Crystal record: Li2SrI4 (C2/m)

Li2SrI4 was derived from Li2CaI4 (C2/m) by replacing Ca by Sr.

How was it computed?
Our DFT code relaxed the cell in HSE06, with our DFT code's soft PAW datasets, plane waves to 420 eV, Gaussian smearing of 0.02 eV. That geometry also served for G0W0@r2SCAN (VASP). A copy was also relaxed with r2SCAN (our DFT code).

Computing times, on virtual CPUs of a shared AMD EPYC server
Method | k-points | One run
HSE06 (our DFT code) | 6×6×3 | 78 s on 4 CPUs
r2SCAN (our DFT code) | 6×6×3 | 81 s on 1 CPU
MS2 (GPAW) | 6×6×3 | not given
LC-ωPBE (our DFT code) | 4×4×2 | 52 s on 2 CPUs
G0W0@r2SCAN (VASP) | 4×4×2 | not given
evGW0@r2SCAN (VASP) | 2×2×1 | not given
G0W0+BSE (VASP) | 5×5×3 | not given
One run is the wall time to compute the 7-atom cell from scratch, at fixed geometry with those k-points, plus any analysis of its bands, orbitals and charges, which differs between methods. Semilocal runs correct the energies, forces and stresses of LC-ωPBE (our DFT code) for a coarse k-mesh, and a single run's time leaves them out. The time of a method with +BSE in its name includes its semilocal bands and screening, but not the run whose gap it borrows.

The G0W0@r2SCAN gap is rough, as its basis and k-mesh aren't fully converged. Spin-orbit coupling is left out of the properties listed below, though the crystal holds I. The formation energy's elemental references include the I2 molecule.

Where are the atoms?
The crystal is monoclinic, C2/m (No. 12), with a = 15.225 Å, b = 4.806 Å, c = 7.855 Å, β = 102.5°. Its sites are Li 4i (0.3221, 0, 0.419); Sr 2a (0, 0, 0); I 4i (0.1350, 0, 0.397), 4i (0.3781, 0, 0.111).

What does the calculation predict?
Band gap (eV): HSE06 gives 5.11, G0W0@r2SCAN gives 6.33, r2SCAN gives 4.63
Formation energy (eV/atom): HSE06 gives −1.649, r2SCAN gives −1.752
Volume per atom (Å³): HSE06 gives 40.09, r2SCAN gives 39.59
Harmonic-mean electron mass (m_e): r2SCAN gives 0.693
Harmonic-mean hole mass (m_e): r2SCAN gives 0.98

In HSE06 the gap is direct. The self-consistent evGW0@r2SCAN in the program VASP gives a band gap of 6.56 eV. LC-ωPBE typically makes a semiconductor's gap 4.5 eV too wide. The hybrid LC-ωPBE in our DFT code disagrees on the band gap, giving 9.91 eV. Local-orbital PBEsol in the program CP2K disagrees on the harmonic-mean electron mass, giving 0.311 m_e. Excitons were added by the Bethe-Salpeter equation (G0W0+BSE, in VASP), on r2SCAN bands moved rigidly to the gap of G0W0@r2SCAN. In tests, such excitons' binding energies lay 10 to 90% above those of published calculations. The ions are held still. In a polar crystal their screening weakens the real binding, at times severalfold if it is well under 1 eV. The equation's k-mesh and limited bands can put its refractive index 5% off, or 10% near the absorption edge. Too narrow a borrowed gap puts the excitons too low by as much, and an index too high. In G0W0+BSE, the lowest direct exciton's binding energy is 1.06 eV, the lowest bright exciton's energy is 5.36 eV and the mean refractive index at 589 nm is 1.87. The binding energy counts from the smallest direct gap, and that exciton is dark or weak.

What is known of its stability?
At 0 K, HSE06 finds no imaginary vibration at the zone centre.